Orthorhombic Ba4Sc2Co2O9 from first principles

The starting structure is that of Ba4Sc2Cu2O9 (Fmmm), with Cu replaced by Co.

VASP relaxed the atoms and the lattice in PBE+U, with PBE PAW potentials (O, Sc_sv, Co, Ba_sv_GW), a 520 eV cutoff, Gaussian smearing of 0.05 eV, U = 3.32 eV on Co d and 4×4×4 k-points along the computed cell's own vectors. r2SCAN was run once at that geometry, with no U, from the same starting spins. The spins are collinear and spin–orbit coupling is left out, so no moment has an orbital part. An atom's moment is the part within a sphere round it, so the atoms' moments needn't add up to the cell's. In a test, such moments on V to Ni lay typically 0.2 to 0.4 μB from measured ordered moments. In a test, a search of spin orders like the one below ended with antiparallel spins for three in four known antiferromagnets, and with parallel ones for seven in eight ferromagnets.

Computing times, on virtual CPUs of a shared server
Method | k-points | Work | Runs | Total CPU time
PBE+U (VASP) | 4×4×4 | 1 cell of 17 atoms, relaxed | 6 | 2.3 h
r2SCAN (VASP) | 4×4×4 | 1 cell of 17 atoms, fixed geometry | 1 | 73 min
A total includes any relaxation, mostly from another method's geometry, and further runs for band edges, spin states, other properties or references, whose cells and meshes can differ.

The PBE+U formation energy is against the pure elements, each relaxed by the same method but with no U on Co. It includes the fitted corrections of Wang et al. (2021) that the Materials Project uses: −0.687 eV for each O and −1.638 eV for each Co. In a test on known compounds, such values lay typically 0.05 eV per atom from measured enthalpies, and over 0.18 in one case of ten. It doesn't show whether the crystal is stable against other compounds.

The crystal is orthorhombic (Fmmm). Its 17-atom cell in extended XYZ format, in Å:
17
Lattice="0 4.2371 7.8983 4.1624 0 7.8983 4.1624 4.2371 0" pbc="T T T"
O 4.162 6.645 9.638
O 4.162 1.829 9.638
O 4.162 6.645 6.158
O 4.162 1.829 6.158
O 4.162 4.237 11.651
O 4.162 4.237 4.146
O 2.081 2.119 3.949
O 6.244 6.356 11.848
O 4.162 4.237 7.898
Sc 0 2.119 3.949
Sc 4.162 2.119 3.949
Co 4.162 6.152 7.898
Co 4.162 2.322 7.898
Ba 2.082 4.237 9.979
Ba 6.243 4.237 9.979
Ba 2.082 4.237 5.818
Ba 6.243 4.237 5.818

Spin moments in μB, in the same order of atoms:
PBE+U: 0.13 −0.13 0.13 −0.13 0.00 0.00 0.00 0.00 0.00 0.00 0.00 2.49 −2.49 0.00 0.00 0.00 0.00
r2SCAN: 0.17 −0.17 0.17 −0.17 0.00 0.00 0.00 0.00 0.00 0.00 0.00 2.42 −2.42 0.00 0.00 0.00 0.00

Property | Method and value
Net spin moment of the 17-atom cell | PBE+U gives 0.00 μB, r2SCAN gives 0.00 μB
Formation energy | PBE+U gives −2.915 eV/atom
Volume | PBE+U gives 16.39 Å³ per atom

In PBE+U the state given has antiparallel spins that cancel, and a gap at the computed k-points. Its spins started with sizes of 4 μB on Co. The crystal was first relaxed from a start with parallel spins, and one other pattern of signs was then tried at that geometry. That lay 82 meV per atom of Co below the first state, so it was relaxed in its turn and is the one given. The first had parallel spins, with a net moment of 6.00 μB for this cell. An order that wasn't tried may lie lower. The relaxation kept the symmetry of the atoms and their starting spins. Any distortions of under 0.02 Å were then averaged out.